Relaxed structures: FeGa

In FeGa, one Ga atom in 13 (site 1 of 3) was replaced by Ge or Sn. All runs used one cell of 26 atoms, in which the atoms and the lattice relaxed.

FeGa (R-3m), spin-polarized, relaxed in PBEsol:
{"group": "R-3m", "cell": {"a": 12.243, "c": 7.567}, "sites": [["Fe", "3a", 0, 0, 0], ["Fe", "18h", 0.0725, 0.145, 0.249], ["Fe", "18h", 0.0994, 0.5497, 0.2477], ["Ga", "3b", 0, 0, 0.5], ["Ga", "18f", 0, 0.3887, 0], ["Ga", "18h", 0.1016, 0.5508, 0.5903]]}

Ge substituting for Ga (site 1 of 3) in FeGa (R-3m), 1 in 13, spin-polarized, relaxed in PBEsol:
{"group": "R-3m", "cell": {"a": 12.233, "c": 7.562}, "sites": [["Fe", "3a", 0, 0, 0], ["Fe", "18h", 0.0725, 0.145, 0.2494], ["Fe", "18h", 0.0991, 0.5496, 0.2473], ["Ga", "18f", 0, 0.3886, 0], ["Ga", "18h", 0.1015, 0.5508, 0.5906], ["Ge", "3b", 0, 0, 0.5]]}

Sn substituting for Ga (site 1 of 3) in FeGa (R-3m), 1 in 13, spin-polarized, relaxed in PBEsol:
{"group": "R-3m", "cell": {"a": 12.325, "c": 7.636}, "sites": [["Fe", "3a", 0, 0, 0], ["Fe", "18h", 0.0756, 0.1512, 0.241], ["Fe", "18h", 0.0943, 0.5472, 0.2507], ["Ga", "18f", 0, 0.3882, 0], ["Ga", "18h", 0.1019, 0.551, 0.5882], ["Sn", "3b", 0, 0, 0.5]]}
